Computed properties of PbSb2O6 (R3)

PbSb2O6 was modelled from SnSb2O6 (R3; itself made from SnP2S6 by substitution) by rearranging the Sn and Sb atoms into a pattern of space group R3, then replacing Sn by Pb.

We optimised the atoms and lattice with plane-wave PBEsol in our DFT code, keeping the symmetry. We then ran the hybrid HSE06 (VASP) on the result. For comparison we relaxed it with the machine-learned potential SevenNet-l3i5.

Computing times, on virtual CPUs of a shared Intel Xeon (Granite Rapids) server
Method | k-points | One run
PBEsol (our DFT code) | 6×6×6 | 76 s on 1 CPU
r2SCAN+rVV10 (our DFT code) | 6×6×6 | 50 s on 1 CPU
HSE06 (VASP) | 3×3×3 | not given
SevenNet-l3i5 | n/a | under 1 s on 1 CPU
One run is the wall time to compute the 9-atom cell from scratch, at fixed geometry with those k-points, plus any analysis of its bands, orbitals and charges, which differs between methods.

Spin-orbit coupling is left out of the properties listed below, though the crystal holds Pb.

Property | Method and value
Band gap (eV) | PBEsol gives 0.99, HSE06 gives 2.00
Formation energy (eV/atom) | PBEsol gives −1.190, SevenNet-l3i5 gives −1.177
Volume per atom (Å³) | PBEsol gives 14.73, SevenNet-l3i5 gives 15.24
Bulk modulus (GPa) | PBEsol gives 56, SevenNet-l3i5 gives 36
Harmonic-mean electron mass (m_e) | PBEsol gives 1.045

In PBEsol the gap is indirect; the valence edge is mainly O p; the conduction edge is mainly O p and Sb s. Local-orbital PBE in the program CP2K disagrees on the harmonic-mean electron mass, giving 2.034 m_e. r2SCAN+rVV10 in our DFT code disagrees on the harmonic-mean electron mass, giving 1.823 m_e.

A sample of this composition has been made, with a cell that fits P-31m (Basso et al., 1996).

At 0 K, PBEsol finds no imaginary vibration at the zone centre.

The crystal is trigonal, R3 (No. 146, hexagonal axes), with a = 5.622 Å, c = 14.528 Å. Its sites are O 9b (0.0431, 0.4494, 0.2439), 9b (0.0242, 0.6134, 0.0657); Sb 3a (0, 0, 0.6771), 3a (0, 0, 0.4811); Pb 3a (0, 0, 0.2470).